Relaxed structures: GeSi3C3Sn

One point defect at a time was put into GeSi3C3Sn: Si vacancy (next to 4 C); Si-on-Sn antisite. The perfect cell has 32 atoms. Its lattice was held, and the atoms relaxed.

GeSi3C3Sn (P3m1), relaxed in PBEsol (VASP):
{"group": "P3m1", "cell": {"a": 3.35, "c": 11.464}, "sites": [["C", "1a", 0, 0, 0.0217], ["C", "1b", "1/3", "2/3", 0.2329], ["C", "1c", "2/3", "1/3", 0.7549], ["Ge", "1a", 0, 0, 0.502], ["Si", "1a", 0, 0, 0.1838], ["Si", "1a", 0, 0, 0.7091], ["Si", "1b", "1/3", "2/3", 0.3985], ["Sn", "1c", "2/3", "1/3", 0.949]]}

A neutral Si vacancy (next to 4 C) in GeSi3C3Sn (P3m1), 32-atom cell, relaxed in PBEsol (VASP):
{"group": "P3m1", "cell": {"a": 6.699, "c": 11.464}, "sites": [["C", "1a", 0, 0, 0.9806], ["C", "1b", "1/3", "2/3", 0.2447], ["C", "1c", "2/3", "1/3", 0.7687], ["C", "3d", 0.1893, 0.3787, 0.7641], ["C", "3d", 0.3362, 0.1681, 0.2452], ["C", "3d", 0.5005, 0.001, 0.9801], ["Ge", "1a", 0, 0, 0.4982], ["Ge", "3d", 0.0024, 0.5012, 0.4963], ["Si", "1a", 0, 0, 0.2842], ["Si", "1c", "2/3", "1/3", 0.606], ["Si", "3d", 0.0057, 0.5029, 0.8183], ["Si", "3d", 0.1671, 0.3342, 0.6103], ["Si", "3d", 0.5015, 0.0031, 0.2881], ["Sn", "1b", "1/3", "2/3", 0.0488], ["Sn", "3d", 0.3271, 0.1635, 0.0459]]}

A neutral Si-on-Sn antisite in GeSi3C3Sn (P3m1), 32-atom cell, relaxed in r2SCAN (VASP):
{"group": "P3m1", "cell": {"a": 6.765, "c": 11.38}, "sites": [["C", "1a", 0, 0, 0.978], ["C", "1b", "1/3", "2/3", 0.226], ["C", "1c", "2/3", "1/3", 0.7727], ["C", "3d", 0.0294, 0.5147, 0.9857], ["C", "3d", 0.1673, 0.3347, 0.7661], ["C", "3d", 0.3332, 0.1666, 0.2449], ["Ge", "1a", 0, 0, 0.5019], ["Ge", "3d", 0.5002, 0.0003, 0.4992], ["Si", "1a", 0, 0, 0.2932], ["Si", "1a", 0, 0, 0.8152], ["Si", "1b", "1/3", "2/3", 0.0472], ["Si", "1c", "2/3", "1/3", 0.6011], ["Si", "3d", 0.0014, 0.5007, 0.2882], ["Si", "3d", 0.0075, 0.5038, 0.8198], ["Si", "3d", 0.1675, 0.3351, 0.5983], ["Sn", "3d", 0.3332, 0.1666, 0.05]]}

A neutral Si-on-Sn antisite in GeSi3C3Sn (P3m1), 32-atom cell, relaxed in PBEsol (VASP):
{"group": "P3m1", "cell": {"a": 6.699, "c": 11.464}, "sites": [["C", "1a", 0, 0, 0.9777], ["C", "1b", "1/3", "2/3", 0.2243], ["C", "1c", "2/3", "1/3", 0.7758], ["C", "3d", 0.0291, 0.5145, 0.9859], ["C", "3d", 0.1673, 0.3346, 0.7679], ["C", "3d", 0.3329, 0.1664, 0.2437], ["Ge", "1a", 0, 0, 0.499], ["Ge", "3d", 0.5011, 0.0023, 0.4958], ["Si", "1a", 0, 0, 0.2901], ["Si", "1a", 0, 0, 0.8159], ["Si", "1b", "1/3", "2/3", 0.0473], ["Si", "1c", "2/3", "1/3", 0.6071], ["Si", "3d", 0.0024, 0.5012, 0.2845], ["Si", "3d", 0.007, 0.5035, 0.8212], ["Si", "3d", 0.1681, 0.3363, 0.6022], ["Sn", "3d", 0.3335, 0.1668, 0.0503]]}
